Relaxed structures: NiCu4

The outermost plane of Cu on both faces of a (110) film of NiCu4 was replaced by Co, Ru or Ir. The film has 10 atoms in its cell. They relaxed, at the in-plane lattice that an earlier step gave it.

A (110) film of NiCu4, about 8 Å thick ({210} on the underlying cubic axes), relaxed in PBEsol:
10
Lattice="4.3303 -0.003 0 -1.4527 3.2389 0 0 0 20.1108" pbc="T T F"
Cu 2.191 2.928 6.622
Cu 1.465 0.657 7.298
Ni -0.7 1.632 8.056
Cu 1.435 2.589 8.875
Cu 0.711 0.319 9.663
Cu 2.893 1.298 10.448
Cu 0.716 2.266 11.235
Ni 2.851 3.224 12.054
Cu 2.139 0.959 12.813
Cu -0.04 1.927 13.489

A (110) film of NiCu4, about 8 Å thick ({210} on the underlying cubic axes), relaxed in r2SCAN:
10
Lattice="4.3303 -0.003 0 -1.4527 3.2389 0 0 0 20.1108" pbc="T T F"
Cu 2.184 2.925 6.598
Cu 1.458 0.654 7.281
Ni -0.705 1.629 8.042
Cu 1.433 2.588 8.866
Cu 0.71 0.318 9.66
Cu 2.894 1.298 10.451
Cu 0.718 2.267 11.245
Ni 2.857 3.227 12.069
Cu 2.146 0.963 12.83
Cu -0.033 1.93 13.513

A (110) film of NiCu4, about 8 Å thick ({210} on the underlying cubic axes), with Co for the outermost Cu, spin-polarized, relaxed in PBEsol:
10
Lattice="4.3303 -0.003 0 -1.4527 3.2389 0 0 0 19.8665" pbc="T T F"
Co 2.249 2.954 6.571
Cu 1.498 0.672 7.135
Ni -0.697 1.633 7.868
Cu 1.421 2.583 8.768
Cu 0.704 0.316 9.542
Cu 2.9 1.301 10.325
Cu 0.73 2.273 11.099
Ni 2.848 3.223 11.998
Cu 2.106 0.945 12.731
Co -0.097 1.902 13.296

A (110) film of NiCu4, about 8 Å thick ({210} on the underlying cubic axes), with Co for the outermost Cu, spin-polarized, relaxed in r2SCAN:
10
Lattice="4.3303 -0.003 0 -1.4527 3.2389 0 0 0 19.8665" pbc="T T F"
Co 2.204 2.934 6.491
Cu 1.464 0.657 7.132
Ni -0.722 1.621 7.885
Cu 1.416 2.581 8.752
Cu 0.704 0.316 9.537
Cu 2.9 1.301 10.329
Cu 0.735 2.275 11.115
Ni 2.873 3.234 11.982
Cu 2.14 0.96 12.734
Co -0.053 1.921 13.375

A (110) film of NiCu4, about 8 Å thick ({210} on the underlying cubic axes), with Ru for the outermost Cu, spin-polarized, relaxed in PBEsol:
10
Lattice="4.3303 -0.003 0 -1.4527 3.2389 0 0 0 19.8665" pbc="T T F"
Ru 2.224 2.943 6.415
Cu 1.48 0.664 7.126
Ni -0.701 1.631 7.881
Cu 1.427 2.585 8.758
Cu 0.708 0.318 9.547
Cu 2.895 1.299 10.319
Cu 0.724 2.27 11.108
Ni 2.852 3.224 11.985
Cu 2.124 0.953 12.741
Ru -0.072 1.913 13.452

A (110) film of NiCu4, about 8 Å thick ({210} on the underlying cubic axes), with Ru for the outermost Cu, spin-polarized, relaxed in r2SCAN:
10
Lattice="4.3303 -0.003 0 -1.4527 3.2389 0 0 0 19.8665" pbc="T T F"
Ru 2.225 2.943 6.364
Cu 1.478 0.663 7.107
Ni -0.708 1.628 7.863
Cu 1.423 2.583 8.748
Cu 0.706 0.317 9.544
Cu 2.898 1.3 10.322
Cu 0.728 2.272 11.119
Ni 2.859 3.228 12.004
Cu 2.126 0.953 12.759
Ru -0.074 1.912 13.502

A (110) film of NiCu4, about 8 Å thick ({210} on the underlying cubic axes), with Ir for the outermost Cu, spin-polarized, relaxed in PBEsol:
10
Lattice="4.3303 -0.003 0 -1.4527 3.2389 0 0 0 19.8665" pbc="T T F"
Ir 2.173 2.92 6.43
Cu 1.44 0.646 7.097
Ni -0.717 1.624 7.892
Cu 1.413 2.579 8.768
Cu 0.706 0.317 9.547
Cu 2.898 1.3 10.32
Cu 0.738 2.276 11.098
Ni 2.868 3.232 11.974
Cu 2.164 0.971 12.769
Ir -0.021 1.936 13.436

A (110) film of NiCu4, about 8 Å thick ({210} on the underlying cubic axes), with Ir for the outermost Cu, spin-polarized, relaxed in r2SCAN (doubtful):
10
Lattice="4.3303 -0.003 0 -1.4527 3.2389 0 0 0 19.8665" pbc="T T F"
Ir 2.198 2.931 6.388
Cu 1.458 0.654 7.077
Ni -0.724 1.621 7.858
Cu 1.405 2.575 8.759
Cu 0.703 0.315 9.549
Cu 2.901 1.301 10.317
Cu 0.747 2.28 11.108
Ni 2.875 3.235 12.008
Cu 2.146 0.963 12.79
Ir -0.046 1.924 13.479
